Relaxed structures: GeSb2Se4

One point defect at a time was put into GeSb2Se4: Ge vacancy; Se vacancy (next to 3 Ge and 3 Se); Se interstitial. The perfect cell has 28 atoms. Its lattice was held, and the atoms relaxed.

A neutral Ge vacancy in GeSb2Se4 (R-3m), 28-atom cell, relaxed in PBEsol (VASP):
{"group": "C2/m", "cell": {"a": 13.398, "b": 7.736, "c": 13.437, "beta": 109.41}, "sites": [["Ge", "2b", 0, 0.5, 0], ["Ge", "4e", 0.25, 0.25, 0], ["Sb", "4i", 0.121, 0.5, 0.3991], ["Sb", "4i", 0.1453, 0, 0.4382], ["Sb", "8j", 0.1097, 0.272, 0.6002], ["Se", "4i", 0.0696, 0, 0.7081], ["Se", "4i", 0.0833, 0.5, 0.7758], ["Se", "4i", 0.1908, 0, 0.0981], ["Se", "4i", 0.2065, 0.5, 0.1208], ["Se", "8j", 0.0499, 0.2544, 0.8864], ["Se", "8j", 0.1787, 0.2421, 0.2913]]}

A neutral Se vacancy (next to 3 Ge and 3 Se) in GeSb2Se4 (R-3m), 28-atom cell, relaxed in PBEsol (VASP):
27
Lattice="7.7355 0 0 3.8678 -6.6992 0 -3.8678 2.2331 -12.6728" pbc="T T T"
Ge -0.023 2.147 -12.591
Se 1.889 -3.402 -11.315
Se 5.708 -3.42 -11.303
Se -0.082 -0.05 -11.335
Se 3.776 -0.029 -11.299
Se 0.069 -2.229 -9.206
Se -1.897 1.176 -9.061
Se 1.825 1.183 -8.965
Se 3.84 -2.314 -8.935
Sb 7.715 -4.412 -7.639
Sb 5.819 -1.134 -7.628
Sb 2.02 -1.031 -7.359
Sb 3.815 -4.535 -6.938
Sb 4.015 0.121 -5.284
Sb 5.99 -3.215 -5.194
Sb 1.686 -3.224 -5.073
Sb -0.067 -0.266 -4.982
Se 3.855 -2.153 -3.8
Se 5.818 -5.564 -3.716
Se 9.854 -5.39 -3.329
Se 7.741 -2.431 -2.618
Se 3.885 -4.475 -1.794
Se 1.874 -1.107 -1.666
Se 5.748 -1.107 -1.631
Ge 9.604 -3.326 -0.12
Ge 5.748 -3.263 -0.017
Ge 7.666 -0.026 -0.038

A neutral Se interstitial in GeSb2Se4 (R-3m), 28-atom cell, relaxed in PBEsol (VASP):
29
Lattice="7.7355 0 0 3.8678 -6.6992 0 -3.8678 2.2331 -12.6728" pbc="T T T"
Ge 1.923 -1.161 -12.624
Se 5.726 -3.211 -11.393
Se -0.081 0.067 -11.292
Se 1.896 -3.295 -11.196
Se 3.94 0.041 -11.25
Se 1.95 1.473 -9.774
Se 0.075 -2.014 -9.55
Se -1.909 1.222 -9.111
Se 3.911 -2.218 -9.021
Sb 7.576 -4.238 -7.922
Sb 2.231 -0.446 -7.874
Sb 5.938 -1.106 -7.662
Sb 4 -4.604 -7.34
Se 1.052 -2.202 -6.372
Sb 3.99 0.228 -5.438
Sb 5.943 -3.286 -5.08
Sb 2.256 -3.951 -4.886
Sb -0.156 -0.153 -4.827
Se 3.911 -2.163 -3.741
Se 5.824 -5.613 -3.632
Se 7.81 -2.374 -3.203
Se 9.673 -5.869 -2.987
Se 1.897 -1.092 -1.556
Se 7.654 -4.457 -1.461
Se 3.936 -4.429 -1.505
Se 5.723 -1.173 -1.359
Ge 1.925 -3.231 -0.132
Ge 3.893 -6.66 -0.041
Ge 7.723 -6.659 -0.038
